HfNb4C2N3 (R-3m)

The starting structure is that of NbN (Fm-3m), with 2/5 of the N replaced by C and 1/5 of the Nb replaced by Hf in one ordered arrangement.

VASP relaxed the cell in PBE, with PBE PAW potentials (C, N, Nb_sv, Hf_pv), a 520 eV cutoff, Gaussian smearing of 0.1 eV. A copy was also relaxed with the machine-learned potential PET-MAD-S 1.6.

Computing times, on virtual CPUs of a shared server
Method | k-points | One run
PBE (VASP) | 11×11×11 | 3.1 min on 8 CPUs
r2SCAN (VASP) | 11×11×11 | 9.1 min on 8 CPUs
PET-MAD-S 1.6 | n/a | under 1 s on 1 CPU
One run is the wall time to compute the 10-atom cell from scratch, at fixed geometry with those k-points, plus any analysis of its bands, orbitals and charges, which differs between methods.

A machine-learned potential finds that this structure, once disturbed, distorts and gains at least 23 meV per atom. The density of states is a broadened average over interpolated bands, and can be 20% or more from the value at the Fermi level itself. The formation energy's elemental references include diamond-cubic C.

The crystal is trigonal (R-3m). Its primitive cell in fractional coordinates:
a, b, c = 3.166, 3.166, 13.041 Å; α, β, γ = 96.97°, 96.97°, 60°
C 0.7976 0.7976 0.3929
C 0.2024 0.2024 0.6071
N 0.3977 0.3977 0.1931
N 0 0 0
N 0.6023 0.6023 0.8069
Nb 0.0986 0.0986 0.2959
Nb 0.6992 0.6992 0.0976
Nb 0.3008 0.3008 0.9024
Nb 0.9014 0.9014 0.7041
Hf 0.5 0.5 0.5

At 0 K, PET-MAD-S 1.6 finds it unstable, with imaginary vibration in a supercell of 40 atoms (down to 192i cm⁻¹).

Property | PBE | PET-MAD-S 1.6
Formation energy (eV/atom) | −0.940 | −1.060
Volume per atom (Å³) | 11.21 | 11.23
Bulk modulus (GPa) | n/a | 253
Density of states at E_F (states/eV per atom) | 0.41 | n/a

It has no band gap in PBE, and the states at the Fermi level are mainly Nb d.